Relaxed structures from a DFT study of interstitial Ta in ZnO (P63mc)

They can include metastable forms and reference structures, such as a clean host or a free molecule. Learned potentials proposed many of the starting structures, and made any amorphous part.

A periodic cell (O36TaZn36, charge +5), relaxed in r2SCAN:
73
Lattice="9.7064 0 0 4.8532 8.406 0 0 0 10.4233" pbc="T T T"
Zn 8.094 4.67 0.006
Zn 11.335 4.67 0.006
Zn 9.711 7.476 0.005
Zn 3.221 1.854 0.062
Zn 6.505 1.853 0.053
Zn 4.864 4.694 0.06
Ta 4.855 8.405 1.099
O 3.225 1.86 2.02
O 6.487 1.859 2.013
O 4.856 4.687 2.021
O 8.094 4.672 1.961
O 11.32 4.672 1.962
O 9.706 7.465 1.961
O 9.713 1.639 2.174
O 6.276 7.593 2.181
O 13.147 7.589 2.168
Zn 9.705 3.724 2.53
Zn 8.077 6.541 2.527
Zn 11.333 6.542 2.526
Zn 4.855 0.927 2.563
Zn 3.231 3.738 2.564
Zn 6.476 3.735 2.564
Zn 1.841 1.067 3.013
Zn 7.868 1.058 3.006
Zn 4.848 6.284 3.013
O 4.859 0.947 4.532
O 3.251 3.732 4.533
O 6.468 3.732 4.532
O 9.716 3.73 4.514
O 8.09 6.545 4.511
O 11.353 6.551 4.508
O 1.638 0.948 4.928
O 8.08 0.954 4.921
O 4.868 6.519 4.931
Zn 8.083 4.666 5.084
Zn 11.348 4.671 5.087
Zn 9.721 7.488 5.083
Zn 6.58 7.425 5.249
Zn 12.868 7.431 5.249
Zn 3.381 1.95 5.275
Zn 6.336 1.952 5.274
Zn 9.713 1.985 5.263
Zn 4.861 4.505 5.275
O 8.023 4.626 7.061
O 11.386 4.628 7.063
O 9.706 7.532 7.059
O 3.303 1.9 7.245
O 6.401 1.901 7.244
O 4.852 4.587 7.246
Zn 4.856 6.45 7.341
Zn 1.691 0.976 7.356
Zn 8.015 0.98 7.357
O 9.708 1.897 7.415
O 6.498 7.457 7.41
O 12.92 7.46 7.404
Zn 9.703 3.939 7.677
Zn 8.262 6.425 7.675
Zn 11.15 6.43 7.68
Zn 4.851 0.898 7.909
Zn 3.214 3.74 7.912
Zn 6.485 3.739 7.913
Zn 9.719 2.018 9.523
Zn 6.601 7.397 9.515
Zn 12.821 7.396 9.508
O 9.713 3.869 9.666
O 8.205 6.473 9.664
O 11.219 6.475 9.667
O 4.86 0.946 9.86
O 3.254 3.729 9.865
O 6.47 3.729 9.864
O 1.418 0.813 10.215
O 8.304 0.811 10.2
O 4.854 6.776 10.212

A periodic cell (O70TaZn70, charge +5), relaxed in r2SCAN:
141
Lattice="9.7064 5.604 -5.2116 3.2355 11.208 5.2116 11.3242 -2.802 5.2116" pbc="T T T"
Ta 9.717 5.615 -4.242
O 8.281 4.783 -3.203
O 11.139 4.8 -3.174
O 9.723 7.249 -3.173
Zn 6.51 3.761 -2.675
Zn 9.698 3.512 -2.342
Zn 7.887 6.646 -2.338
Zn 11.545 6.666 -2.271
O 6.495 3.752 -0.71
O 12.934 3.821 -0.689
O 16.219 3.759 -0.658
O 9.775 9.293 -0.689
O 11.363 12.17 -0.657
O 14.569 6.571 -0.581
O 12.973 9.333 -0.58
O 16.146 9.323 -0.561
O 9.709 3.77 -0.485
O 8.118 6.529 -0.483
O 11.381 6.572 -0.405
O 1.407 0.816 -0.335
O 19.622 3.616 -0.341
O 12.94 15.189 -0.336
Zn 12.973 1.955 -0.094
Zn 8.179 10.26 -0.092
Zn 3.181 1.839 0.027
Zn 6.404 1.904 -0.017
Zn 9.623 1.861 0.024
Zn 4.849 4.596 -0.017
Zn 17.841 4.631 -0.003
Zn 14.584 4.692 -0.021
Zn 6.421 7.409 0.027
Zn 11.354 10.287 -0.02
Zn 12.931 13.137 -0.003
Zn 8.039 4.644 0.098
Zn 11.358 4.671 0.102
Zn 9.725 7.503 0.103
Zn 16.199 7.463 0.062
Zn 14.562 10.297 0.063
Zn 13.033 7.525 0.183
O 13.045 1.914 1.874
O 16.239 1.868 1.896
O 19.457 7.383 1.945
O 8.177 10.343 1.877
O 9.736 13.133 1.897
O 16.12 13.161 1.945
O 4.797 -0.879 1.959
O 3.247 1.876 1.989
O 6.449 1.886 1.953
O 9.629 1.886 1.972
O 1.637 4.599 1.959
O 4.854 4.646 1.953
O 8.038 4.644 2.035
O 14.575 4.702 1.969
O 17.78 4.661 1.962
O 6.444 7.402 1.975
O 11.358 10.274 1.969
O 17.796 10.276 2.007
O 12.925 13.07 1.961
O 11.315 4.646 2.054
O 9.68 7.479 2.055
O 16.189 7.481 2.084
O 14.571 10.282 2.083
O 12.964 7.486 2.175
Zn 11.357 1.245 2.437
Zn 6.753 9.218 2.439
Zn 16.149 3.705 2.548
Zn 19.417 9.272 2.515
Zn 11.282 12.136 2.549
Zn 17.737 12.181 2.514
Zn 8.032 0.963 2.642
Zn 14.621 0.959 2.575
Zn 9.659 3.751 2.635
Zn 12.977 3.753 2.58
Zn 4.848 6.476 2.643
Zn 8.075 6.495 2.635
Zn 11.289 6.519 2.623
Zn 17.828 6.527 2.579
Zn 21.07 6.477 2.552
Zn 9.737 9.365 2.58
Zn 16.201 9.356 2.635
Zn 8.139 12.186 2.575
Zn 14.564 12.177 2.578
Zn 16.143 15.008 2.554
Zn 4.882 0.962 2.654
Zn 3.271 3.748 2.656
Zn 6.431 3.716 2.678
Zn 14.594 6.513 2.668
Zn 12.935 9.385 2.667
Zn 11.321 -0.79 4.137
Zn 4.97 10.204 4.137
Zn 22.511 12.998 4.151
O 11.336 1.06 4.434
O 6.58 9.291 4.436
O 20.902 12.069 4.383
O 14.542 0.864 4.539
O 12.947 3.686 4.541
O 16.204 3.66 4.521
O 19.451 9.301 4.486
O 9.662 9.371 4.541
O 8.018 12.165 4.539
O 11.269 12.205 4.521
O 17.779 12.196 4.485
O 8.089 0.884 4.609
O 9.66 3.712 4.597
O 8.042 6.512 4.597
O 11.276 6.511 4.623
O 17.863 6.471 4.581
O 4.808 6.563 4.61
O 14.533 12.239 4.58
O 14.584 6.504 4.778
O 12.922 9.38 4.778
O 16.197 9.355 4.754
Zn 12.883 7.44 5.019
Zn 16.288 7.428 5.04
Zn 14.571 10.398 5.043
Zn 14.582 4.492 5.145
Zn 11.317 4.592 5.122
Zn 9.633 7.507 5.12
Zn 21.042 10.259 5.143
Zn 11.179 10.383 5.144
Zn 17.953 10.367 5.065
Zn 19.404 13.096 5.141
Zn 12.972 1.835 5.21
Zn 9.697 1.852 5.186
Zn 8.066 4.658 5.223
Zn 6.45 7.473 5.187
Zn 8.071 10.32 5.21
O 11.342 4.571 7.097
O 14.564 4.575 7.146
Zn 14.561 6.463 7.128
O 9.627 7.54 7.096
Zn 12.875 9.385 7.136
Zn 16.265 9.395 7.111
O 11.243 10.328 7.145
O 17.89 10.331 7.076
O 12.903 7.453 7.306
O 16.234 7.459 7.297
O 14.572 10.336 7.297
Zn 11.068 6.393 7.585
Zn 12.932 3.672 7.798
Zn 9.644 9.367 7.796

A periodic cell (O36TaZn36, charge +5), relaxed in r2SCAN:
73
Lattice="9.7064 0 0 4.8532 8.406 0 0 0 10.4233" pbc="T T T"
Zn 9.6 1.81 0.011
Zn 4.936 4.723 0.006
Zn 3.418 1.623 0.313
Zn 11.187 4.95 0.325
O 6.539 1.852 1.876
O 9.706 1.864 1.923
O 8.149 4.722 1.865
O 6.548 7.512 1.861
O 9.726 7.481 1.914
O 12.967 7.532 1.875
Zn 3.273 3.746 2.091
O 4.932 4.717 2.123
O 3.281 1.817 2.268
O 11.305 4.722 2.278
Zn 6.619 3.684 2.44
Zn 4.893 6.694 2.444
Zn 1.516 0.88 2.575
Zn 5.055 0.872 2.591
Zn 8.105 0.938 2.624
Zn 9.586 3.665 2.57
Zn 8.12 6.56 2.555
Zn 11.373 6.749 2.591
Zn 5.025 4.763 4.377
Zn 3.273 1.683 4.519
O 6.553 3.69 4.453
Zn 11.21 4.76 4.463
O 4.858 6.621 4.456
O 8.132 6.564 4.52
O 1.576 0.918 4.568
O 4.971 0.926 4.572
O 8.124 0.942 4.572
O 9.672 3.703 4.562
O 11.378 6.619 4.57
O 3.267 3.755 4.884
Zn 8.079 4.715 5.135
Zn 6.5 7.432 5.139
Zn 6.548 1.893 5.201
Zn 9.706 1.867 5.207
Zn 9.728 7.471 5.209
Zn 12.998 7.507 5.2
Ta 3.333 3.773 6.78
O 8.061 4.711 7.108
O 6.503 7.419 7.112
O 6.474 1.898 7.162
O 9.779 1.893 7.192
O 12.975 7.425 7.162
O 9.75 7.474 7.17
O 4.865 4.661 7.293
O 3.258 2.027 7.385
O 11.493 4.534 7.459
Zn 1.564 0.785 7.729
Zn 8.1 0.92 7.704
Zn 9.532 3.731 7.73
Zn 4.96 0.886 7.837
Zn 6.567 3.708 7.842
Zn 4.892 6.616 7.844
Zn 8.133 6.553 7.765
Zn 11.348 6.605 7.836
Zn 1.935 3.017 9.13
O 8.101 0.94 9.657
O 1.703 1.098 9.735
O 8.142 6.575 9.716
O 4.896 0.946 9.779
O 9.854 3.739 9.75
O 6.51 3.77 9.787
O 4.91 6.563 9.789
O 11.357 6.562 9.782
Zn 6.533 1.878 10.345
Zn 8.123 4.734 10.346
Zn 6.547 7.492 10.342
Zn 12.981 7.519 10.343
O 3.202 3.72 10.38
Zn 9.735 7.487 10.384

A periodic cell (O36TaZn36, charge +5), relaxed in HSE06:
73
Lattice="9.7064 0 0 4.8532 8.406 0 0 0 10.4233" pbc="T T T"
Zn 3.228 1.86 0.072
Zn 6.492 1.859 0.074
Zn 4.859 4.688 0.075
Ta 4.854 8.403 1.088
O 3.227 1.86 2.034
O 6.488 1.859 2.036
O 4.857 4.687 2.037
O 8.093 4.67 1.958
O 11.324 4.67 1.956
O 9.708 7.467 1.955
O 9.713 1.638 2.157
O 6.275 7.59 2.162
O 13.145 7.587 2.16
Zn 9.709 3.738 2.53
Zn 8.093 6.535 2.529
Zn 11.32 6.533 2.529
Zn 4.857 0.924 2.58
Zn 3.232 3.74 2.579
Zn 6.479 3.738 2.581
Zn 1.827 1.056 2.997
Zn 7.888 1.051 2.996
Zn 4.853 6.301 2.999
O 4.861 0.946 4.547
O 3.252 3.733 4.547
O 6.469 3.731 4.549
O 9.712 3.723 4.51
O 8.081 6.546 4.509
O 11.342 6.546 4.508
O 1.641 0.947 4.916
O 8.078 0.946 4.916
O 4.858 6.52 4.92
Zn 8.083 4.665 5.093
Zn 11.343 4.665 5.092
Zn 9.713 7.488 5.092
Zn 9.712 1.976 5.242
Zn 6.568 7.423 5.237
Zn 12.854 7.423 5.24
Zn 3.38 1.95 5.276
Zn 6.341 1.948 5.279
Zn 4.861 4.511 5.277
O 8.039 4.638 7.07
O 11.378 4.638 7.069
O 9.708 7.529 7.068
O 3.298 1.901 7.244
O 6.413 1.901 7.249
O 4.856 4.597 7.247
Zn 1.691 0.972 7.33
Zn 8.02 0.973 7.337
Zn 4.856 6.453 7.319
O 9.709 1.889 7.407
O 6.493 7.458 7.406
O 12.925 7.458 7.406
Zn 9.708 3.926 7.68
Zn 8.257 6.439 7.679
Zn 11.159 6.44 7.68
Zn 4.854 0.907 7.907
Zn 3.217 3.745 7.907
Zn 6.492 3.745 7.91
Zn 9.714 2.006 9.522
Zn 6.595 7.404 9.516
Zn 12.833 7.403 9.516
O 9.712 3.853 9.667
O 8.194 6.48 9.666
O 11.233 6.481 9.665
O 4.859 0.947 9.863
O 3.253 3.73 9.864
O 6.466 3.73 9.868
O 1.417 0.814 10.22
O 8.301 0.814 10.215
O 4.86 6.779 10.219
Zn 8.093 4.67 10.421
Zn 11.333 4.671 10.418
Zn 9.714 7.473 10.417

A periodic cell (O36TaZn36, charge +4, net moment 1 μB), relaxed in HSE06:
73
Lattice="9.7064 0 0 4.8532 8.406 0 0 0 10.4233" pbc="T T T"
Zn 3.225 1.859 0.064
Zn 6.489 1.862 0.071
Zn 4.859 4.691 0.069
Ta 0.005 0.001 1.083
O 3.231 1.861 2.026
O 6.491 1.86 2.032
O 4.86 4.684 2.031
O 8.095 4.668 1.955
O 11.328 4.668 1.953
O 9.712 7.47 1.953
O 9.714 1.635 2.158
O 6.279 7.587 2.162
O 13.146 7.585 2.162
Zn 9.712 3.732 2.525
Zn 8.098 6.534 2.529
Zn 11.328 6.535 2.524
Zn 4.858 0.925 2.578
Zn 3.235 3.739 2.578
Zn 6.482 3.739 2.58
Zn 7.891 1.049 2.995
Zn 1.828 1.056 2.991
Zn 4.855 6.3 2.996
O 4.86 0.944 4.543
O 3.25 3.732 4.543
O 6.47 3.731 4.546
O 9.712 3.723 4.505
O 8.084 6.544 4.507
O 11.341 6.545 4.503
O 1.644 0.945 4.913
O 8.076 0.944 4.919
O 4.86 6.514 4.92
Zn 8.086 4.664 5.094
Zn 11.341 4.665 5.091
Zn 9.714 7.486 5.093
Zn 9.716 1.974 5.243
Zn 6.569 7.422 5.244
Zn 12.856 7.417 5.241
Zn 3.377 1.946 5.275
Zn 6.341 1.948 5.276
Zn 4.86 4.511 5.277
O 8.041 4.639 7.069
O 11.383 4.638 7.066
O 9.712 7.533 7.067
O 3.306 1.906 7.244
O 6.412 1.906 7.247
O 4.86 4.594 7.248
Zn 1.695 0.975 7.344
Zn 8.024 0.974 7.323
Zn 4.859 6.455 7.33
O 9.712 1.898 7.406
O 6.502 7.457 7.408
O 12.922 7.456 7.406
Zn 9.712 3.926 7.679
Zn 8.259 6.441 7.679
Zn 11.164 6.44 7.678
Zn 4.858 0.91 7.904
Zn 3.22 3.748 7.906
Zn 6.496 3.747 7.909
Zn 9.707 2 9.51
Zn 6.588 7.404 9.51
Zn 12.833 7.409 9.504
O 9.711 3.851 9.671
O 8.193 6.48 9.671
O 11.231 6.482 9.67
O 4.86 0.947 9.862
O 3.253 3.731 9.863
O 6.466 3.731 9.867
O 1.415 0.813 10.224
O 8.298 0.812 10.231
O 4.856 6.783 10.23
Zn 8.094 4.671 10.419
Zn 11.332 4.67 10.416
Zn 9.712 7.474 10.417

A periodic cell (O36TaZn36, charge +5), relaxed in DD-RSH-CAM:
73
Lattice="9.7064 0 0 4.8532 8.406 0 0 0 10.4233" pbc="T T T"
Zn 3.231 1.862 0.085
Zn 6.487 1.862 0.084
Zn 4.859 4.681 0.086
Ta 4.854 8.403 1.085
O 3.228 1.861 2.045
O 6.487 1.861 2.045
O 4.858 4.683 2.047
O 8.097 4.672 1.956
O 11.323 4.67 1.955
O 9.709 7.466 1.955
O 9.711 1.615 2.176
O 6.256 7.6 2.179
O 13.163 7.597 2.179
Zn 9.709 3.742 2.532
Zn 8.098 6.533 2.531
Zn 11.316 6.53 2.533
Zn 4.857 0.922 2.58
Zn 3.23 3.741 2.581
Zn 6.484 3.74 2.582
Zn 7.894 1.048 2.993
Zn 1.819 1.05 2.993
Zn 4.855 6.309 2.995
O 4.859 0.942 4.547
O 3.247 3.733 4.547
O 6.471 3.733 4.548
O 9.712 3.727 4.511
O 8.086 6.544 4.511
O 11.339 6.544 4.51
O 1.642 0.947 4.931
O 8.073 0.947 4.931
O 4.858 6.514 4.935
Zn 8.082 4.664 5.104
Zn 11.343 4.663 5.105
Zn 9.712 7.489 5.104
Zn 9.711 1.977 5.233
Zn 6.57 7.42 5.229
Zn 12.853 7.42 5.232
Zn 3.38 1.949 5.269
Zn 6.338 1.949 5.27
Zn 4.859 4.508 5.269
O 8.042 4.64 7.076
O 11.377 4.639 7.076
O 9.709 7.528 7.075
O 3.302 1.903 7.238
O 6.412 1.904 7.24
O 4.857 4.595 7.239
Zn 1.692 0.974 7.286
Zn 8.023 0.974 7.291
Zn 4.857 6.456 7.281
O 9.71 1.892 7.405
O 6.496 7.46 7.404
O 12.924 7.459 7.405
Zn 9.709 3.921 7.683
Zn 8.252 6.443 7.682
Zn 11.166 6.443 7.683
Zn 4.856 0.917 7.901
Zn 3.225 3.742 7.902
Zn 6.488 3.743 7.904
Zn 9.713 1.999 9.507
Zn 6.588 7.406 9.502
Zn 12.837 7.406 9.504
O 9.711 3.847 9.667
O 8.189 6.482 9.666
O 11.235 6.484 9.667
O 4.858 0.947 9.863
O 3.252 3.729 9.865
O 6.466 3.73 9.867
O 1.403 0.805 10.235
O 8.315 0.806 10.231
O 4.859 6.792 10.235
Zn 8.095 4.671 10.415
Zn 11.33 4.671 10.414
Zn 9.712 7.472 10.413

A periodic cell (O36TaZn36, charge +4, net moment 1 μB), relaxed in DD-RSH-CAM:
73
Lattice="9.7064 0 0 4.8532 8.406 0 0 0 10.4233" pbc="T T T"
Zn 3.227 1.861 0.08
Zn 6.489 1.861 0.083
Zn 4.858 4.686 0.083
Ta 0 0 1.092
O 3.233 1.863 2.04
O 6.487 1.862 2.044
O 4.86 4.682 2.044
O 8.099 4.671 1.953
O 11.324 4.671 1.952
O 9.711 7.466 1.952
O 9.714 1.617 2.186
O 6.261 7.598 2.184
O 13.162 7.596 2.187
Zn 9.712 3.738 2.529
Zn 8.1 6.533 2.529
Zn 11.323 6.533 2.527
Zn 4.859 0.921 2.578
Zn 3.231 3.741 2.578
Zn 6.486 3.741 2.58
Zn 1.826 1.047 2.994
Zn 7.894 1.048 2.996
Zn 4.86 6.308 2.996
O 4.859 0.941 4.543
O 3.248 3.733 4.543
O 6.471 3.733 4.545
O 9.712 3.727 4.505
O 8.087 6.542 4.505
O 11.337 6.542 4.503
O 1.648 0.947 4.93
O 8.072 0.947 4.935
O 4.861 6.51 4.935
Zn 8.084 4.664 5.104
Zn 11.342 4.663 5.102
Zn 9.713 7.486 5.103
Zn 9.716 1.977 5.234
Zn 6.573 7.419 5.233
Zn 12.853 7.416 5.231
Zn 3.381 1.949 5.269
Zn 6.337 1.95 5.27
Zn 4.86 4.507 5.271
O 8.046 4.642 7.076
O 11.378 4.641 7.074
O 9.711 7.528 7.074
O 3.308 1.906 7.237
O 6.412 1.907 7.239
O 4.86 4.593 7.24
Zn 1.695 0.974 7.282
Zn 8.025 0.974 7.268
Zn 4.859 6.457 7.27
O 9.713 1.897 7.406
O 6.501 7.458 7.408
O 12.923 7.457 7.405
Zn 9.712 3.919 7.683
Zn 8.252 6.446 7.684
Zn 11.171 6.446 7.682
Zn 4.859 0.916 7.9
Zn 3.226 3.745 7.901
Zn 6.492 3.744 7.904
Zn 9.709 1.99 9.493
Zn 6.582 7.408 9.494
Zn 12.841 7.412 9.49
O 9.711 3.842 9.67
O 8.186 6.484 9.671
O 11.237 6.485 9.669
O 4.858 0.947 9.864
O 3.252 3.73 9.864
O 6.465 3.73 9.868
O 1.402 0.805 10.243
O 8.313 0.805 10.245
O 4.857 6.794 10.244
Zn 8.096 4.671 10.413
Zn 11.329 4.671 10.41
Zn 9.713 7.471 10.41
